Relaxed structures: ZnSe

In ZnSe, one Se atom in 18 was replaced by N, S or Cl. All runs used one cell of 36 atoms, in which the atoms and the lattice relaxed.

N substituting for Se in ZnSe (P63mc), 1 in 18, relaxed in PBEsol (VASP):
{"group": "R3m", "cell": {"a": 11.774, "c": 19.461}, "sites": [["N", "3a", 0, 0, 0.0705], ["Se", "3a", 0, 0, 0.4036], ["Se", "3a", 0, 0, 0.7362], ["Se", "9b", 0.107, 0.2141, 0.9061], ["Se", "9b", 0.1097, 0.2195, 0.2319], ["Se", "9b", 0.1098, 0.5549, 0.2367], ["Se", "18c", 0.0017, 0.3284, 0.0706], ["Zn", "3a", 0, 0, 0.2795], ["Zn", "3a", 0, 0, 0.6115], ["Zn", "3a", 0, 0, 0.9703], ["Zn", "9b", 0.0904, 0.1808, 0.104], ["Zn", "9b", 0.1091, 0.5545, 0.112], ["Zn", "9b", 0.111, 0.5555, 0.4469], ["Zn", "18c", 0.0032, 0.3359, 0.9456]]}

S substituting for Se in ZnSe (P63mc), 1 in 18, relaxed in PBEsol (VASP):
{"group": "R3m", "cell": {"a": 11.912, "c": 19.571}, "sites": [["S", "3a", 0, 0, 0.0706], ["Se", "3a", 0, 0, 0.4035], ["Se", "3a", 0, 0, 0.7367], ["Se", "9b", 0.1102, 0.2205, 0.9045], ["Se", "9b", 0.1107, 0.2213, 0.2357], ["Se", "9b", 0.111, 0.5555, 0.2367], ["Se", "18c", 0.0013, 0.3346, 0.7369], ["Zn", "3a", 0, 0, 0.279], ["Zn", "3a", 0, 0, 0.6119], ["Zn", "3a", 0, 0, 0.9507], ["Zn", "9b", 0.1073, 0.2146, 0.1104], ["Zn", "9b", 0.1108, 0.2217, 0.7794], ["Zn", "9b", 0.1109, 0.5555, 0.112], ["Zn", "18c", 0.0001, 0.333, 0.2786]]}

Cl substituting for Se in ZnSe (P63mc), 1 in 18, relaxed in PBEsol (VASP):
{"group": "R3m", "cell": {"a": 12.011, "c": 19.662}, "sites": [["Cl", "3a", 0, 0, 0.0691], ["Se", "3a", 0, 0, 0.4037], ["Se", "3a", 0, 0, 0.7373], ["Se", "9b", 0.1096, 0.5548, 0.5715], ["Se", "9b", 0.1107, 0.2214, 0.2372], ["Se", "9b", 0.1107, 0.2215, 0.5697], ["Se", "18c", 0.0009, 0.3352, 0.4034], ["Zn", "3a", 0, 0, 0.2795], ["Zn", "3a", 0, 0, 0.6121], ["Zn", "3a", 0, 0, 0.9386], ["Zn", "9b", 0.1007, 0.5504, 0.7802], ["Zn", "9b", 0.1105, 0.221, 0.7797], ["Zn", "9b", 0.1109, 0.5555, 0.1114], ["Zn", "18c", 0.0016, 0.3349, 0.2786]]}

Cl substituting for Se in ZnSe (P63mc), 1 in 18, relaxed in r2SCAN (VASP):
{"group": "R3m", "cell": {"a": 12.062, "c": 19.769}, "sites": [["Cl", "3a", 0, 0, 0.0688], ["Se", "3a", 0, 0, 0.4038], ["Se", "3a", 0, 0, 0.7372], ["Se", "9b", 0.1096, 0.5548, 0.5715], ["Se", "9b", 0.1106, 0.2212, 0.2371], ["Se", "9b", 0.1108, 0.2217, 0.5696], ["Se", "18c", 0.0006, 0.3351, 0.4034], ["Zn", "3a", 0, 0, 0.2798], ["Zn", "3a", 0, 0, 0.6118], ["Zn", "3a", 0, 0, 0.9383], ["Zn", "9b", 0.1005, 0.5503, 0.7803], ["Zn", "9b", 0.1105, 0.2211, 0.7798], ["Zn", "9b", 0.1106, 0.5553, 0.1113], ["Zn", "18c", 0.0019, 0.3349, 0.2788]]}
